Tetragonal Ca2YZn3 from first principles

The starting structure is a calculated one from the Alexandria database (agm003436517).

r2SCAN: meta-GGA DFT (our DFT code), gave the structure
PBEsol: plane-wave DFT (our DFT code), relaxed for itself

Computing times, on virtual CPUs of a shared AMD EPYC server
Method | k-points | One run
r2SCAN (our DFT code) | 11×11×4 | 54 s on 1 CPU
PBEsol (our DFT code) | 11×11×4 | 42 s on 1 CPU
revTPSS (VASP) | 11×11×4 | not given
MS-B86bl (VASP) | 11×11×4 | not given
HSE06 (our DFT code) | 9×9×3 | 69 s on 4 CPUs
HISS (our DFT code) | 9×9×3 | 50 s on 4 CPUs
One run is the wall time to compute the 6-atom cell from scratch, at fixed geometry with those k-points, plus any analysis of its bands, orbitals and charges, which differs between methods.

The plasma energy is the unscreened one, from the bands' slopes on the Fermi surface, which was sampled on a fine grid of its own, and not on the k-mesh. It is not the plasmon's energy, which is shifted by transitions between bands. Among metals that have been measured, Drude fits to optical data mostly come within 10% of such values for simple and noble metals. They are up to about 40% lower for transition metals and their compounds, and lower still for strongly correlated ones. The mean over directions is a root mean square. The resistivity is only the part that phonons cause in a perfect, ordered crystal, by the Boltzmann equation with harmonic phonons and no thermal expansion. In tests, half of 74 compounds measured 1.1 to 2 times r2SCAN's value, or 1.2 to 2.1 times PBEsol's, in part from their defects. A quarter measured more, carbides often several times as much, and a few about a third less than was computed. The mean over directions is the inverse of the mean conductivity, and is near a polycrystal's value.

Method | Formation energy (eV/atom) | Volume per atom (Å³) | Resistivity from phonons at 300 K (mean over directions), in μΩ cm | Drude plasma energy (mean over directions), in eV
r2SCAN | −0.289 | 23.73 | 26.9 | 4.80
PBEsol | −0.260 | 22.93 | 29.4 | 4.48

It has no band gap in r2SCAN, and the states at the Fermi level are mainly Y d and Zn p. It has none in HSE06 or HISS either.

At 0 K, r2SCAN finds no imaginary vibration in a supercell of 192 atoms.

The crystal is tetragonal (P4/mmm). Its primitive cell in JSON:
{"lattice_angstrom": [[3.6094, 0.0, 0.0], [0.0, 3.6094, 0.0], [0.0, 0.0, 10.9307]], "species": ["Ca", "Ca", "Zn", "Zn", "Zn", "Y"], "fractional": [[0.0, 0.0, 0.3309], [0.0, 0.0, 0.6691], [0.5, 0.5, 0.5], [0.5, 0.5, 0.1553], [0.5, 0.5, 0.8447], [0.0, 0.0, 0.0]]}